Relaxed structures: Zr

Hydrostatic pressure was applied to Zr. The atoms and the lattice relaxed at each pressure.

Zr (P63/mmc), relaxed in optB86b-vdW (VASP):
{"group": "P6_3/mmc", "cell": {"a": 3.204, "c": 5.139}, "sites": [["Zr", "2c", "1/3", "2/3", 0.25]]}

Zr (P63/mmc), at 2 GPa, relaxed in optB86b-vdW (VASP):
{"group": "P6_3/mmc", "cell": {"a": 3.18, "c": 5.113}, "sites": [["Zr", "2c", "1/3", "2/3", 0.25]]}

Zr (P63/mmc), at 4 GPa, relaxed in optB86b-vdW (VASP):
{"group": "P6_3/mmc", "cell": {"a": 3.157, "c": 5.09}, "sites": [["Zr", "2c", "1/3", "2/3", 0.25]]}

Zr (P63/mmc), at 6 GPa, relaxed in PBEsol (our DFT code):
{"group": "P6_3/mmc", "cell": {"a": 3.114, "c": 5.055}, "sites": [["Zr", "2c", "1/3", "2/3", 0.25]]}

Zr (P63/mmc), at 6 GPa, relaxed in optB86b-vdW (VASP):
{"group": "P6_3/mmc", "cell": {"a": 3.135, "c": 5.07}, "sites": [["Zr", "2c", "1/3", "2/3", 0.25]]}

Zr (P63/mmc), at 6 GPa, relaxed in r2SCAN (our DFT code):
{"group": "P6_3/mmc", "cell": {"a": 3.181, "c": 5.065}, "sites": [["Zr", "2c", "1/3", "2/3", 0.25]]}
